Crystal record: Sn4Ge4SeSTe6 (Pm)

This crystal was modelled from Sn2Ge2STe3 (R3m; itself made from GeTe by substitution) by replacing 50% of the S by Se in an ordered pattern.

Structure relaxed by PBEsol in the program GPAW. Also run on that structure: the hybrid HSE06 (VASP). Relaxed separately: the machine-learned potential PET-OMat-S.

Computing times, on virtual CPUs of a shared Intel Xeon server
Method | k-points | One run
PBEsol (GPAW) | 6×4×2 | 4 min on 4 CPUs
r2SCAN (VASP) | 6×4×2 | not given
revPBE0 (VASP) | 3×2×1 | not given
HSE06 (VASP) | 3×2×1 | not given
PET-OMat-S | n/a | under 1 s on 1 CPU
One run is the wall time to compute the 16-atom cell from scratch, at fixed geometry with those k-points, plus any analysis of its bands, orbitals and charges, which differs between methods.

Spin-orbit coupling is left out of the properties listed below, though the crystal holds Te. The formation energy's elemental references include the S8 molecule. Optical values are for the mean permittivity over polarisations, from direct transitions, broadened by 0.1 eV or more, and lack excitons, local fields and phonons. They have a k-mesh of their own (8×6×4), which can leave them a few per cent off. For HSE06 they come from the transitions of PBEsol, all moved by the difference between the direct gaps, which can jump by a few tenths of an eV where that gap changes its k-point or its bands. The onset of absorption is not the band gap. In tests on known crystals, it was typically 23% too low in PBEsol and 8% too low in r2SCAN, but 9% too high with the hybrid HSE06.

The crystal is monoclinic (Pm). Its primitive cell in extended XYZ format, in Å:
16
Lattice="4.2156 0 0 0 -7.3033 -0.0001 0 2.4342 -14.022" pbc="T T T"
Se 2.108 1.204 -12.375
S 0 -2.434 -12.334
Ge 0 -7.298 -0.017
Ge 2.108 -1.216 -14.02
Ge 0 -4.871 -3.413
Ge 2.108 -1.193 -3.422
Sn 2.108 -6.057 -7.084
Sn 0 -2.453 -7.052
Sn 0 -0.072 -10.935
Sn 2.108 -3.579 -10.985
Te 2.108 -6.092 -1.53
Te 0 -2.445 -1.506
Te 0 -0.002 -4.931
Te 2.108 -3.655 -4.914
Te 0 -4.867 -8.856
Te 2.108 -1.225 -8.802

At 0 K, PET-OMat-S finds no imaginary vibration in a supercell of 32 atoms.

Band gap (eV): PBEsol gives 0.22, HSE06 gives 0.43
Formation energy (eV/atom): PBEsol gives −0.218, PET-OMat-S gives −0.215
Volume per atom (Å³): PBEsol gives 26.98, PET-OMat-S gives 29.35
Onset of strong absorption (10 per μm), in eV: PBEsol gives 0.74, HSE06 gives 0.80
Reflectance at 589 nm (%): PBEsol gives 74.0, HSE06 gives 74.9

The PBEsol gap is so narrow that the bands may be crossed or inverted.